Relaxed structures: SnGeO2

In SnGeO2, every Sn atom was replaced by Zn, Pt or Pb. Each began in the structure of SnGeO2, and the atoms and the lattice relaxed within its symmetry.

SnGeO2 (P4mm), unstable to distortion according to a learned potential, relaxed in rev-vdW-DF2 (VASP):
{"group": "P4mm", "cell": {"a": 3.724, "c": 4.619}, "sites": [["Ge", "1b", 0.5, 0.5, 0.7258], ["O", "2c", 0, 0.5, 0.5128], ["Sn", "1a", 0, 0, 0.2487]]}

ZnGeO2 (P4mm), unstable to distortion according to a learned potential, relaxed in r2SCAN+rVV10 (VASP):
{"group": "P4mm", "cell": {"a": 3.724, "c": 4.145}, "sites": [["Ge", "1b", 0.5, 0.5, 0.7062], ["O", "2c", 0, 0.5, 0.4836], ["Zn", "1a", 0, 0, 0.3265]]}

PtGeO2 (P4mm), unstable to distortion according to a learned potential, relaxed in r2SCAN+rVV10 (VASP):
{"group": "P4mm", "cell": {"a": 3.909, "c": 3.616}, "sites": [["Ge", "1b", 0.5, 0.5, 0.7473], ["O", "2c", 0, 0.5, 0.4605], ["Pt", "1a", 0, 0, 0.3317]]}

PbGeO2 (P4mm), unstable to distortion according to a learned potential, relaxed in r2SCAN+rVV10 (VASP):
{"group": "P4mm", "cell": {"a": 3.725, "c": 4.548}, "sites": [["Ge", "1b", 0.5, 0.5, 0.7183], ["O", "2c", 0, 0.5, 0.5299], ["Pb", "1a", 0, 0, 0.222]]}

ZnGeO2 (P4mm), held on the lattice of SnGeO2, relaxed in rev-vdW-DF2 (VASP):
{"group": "P4mm", "cell": {"a": 3.724, "c": 4.62}, "sites": [["Ge", "1b", 0.5, 0.5, 0.6926], ["O", "2c", 0, 0.5, 0.4846], ["Zn", "1a", 0, 0, 0.3382]]}

ZnGeO2 (P4mm), held on the lattice of SnGeO2, relaxed in r2SCAN+rVV10 (VASP):
{"group": "P4mm", "cell": {"a": 3.672, "c": 4.539}, "sites": [["Ge", "1b", 0.5, 0.5, 0.6945], ["O", "2c", 0, 0.5, 0.4872], ["Zn", "1a", 0, 0, 0.3311]]}
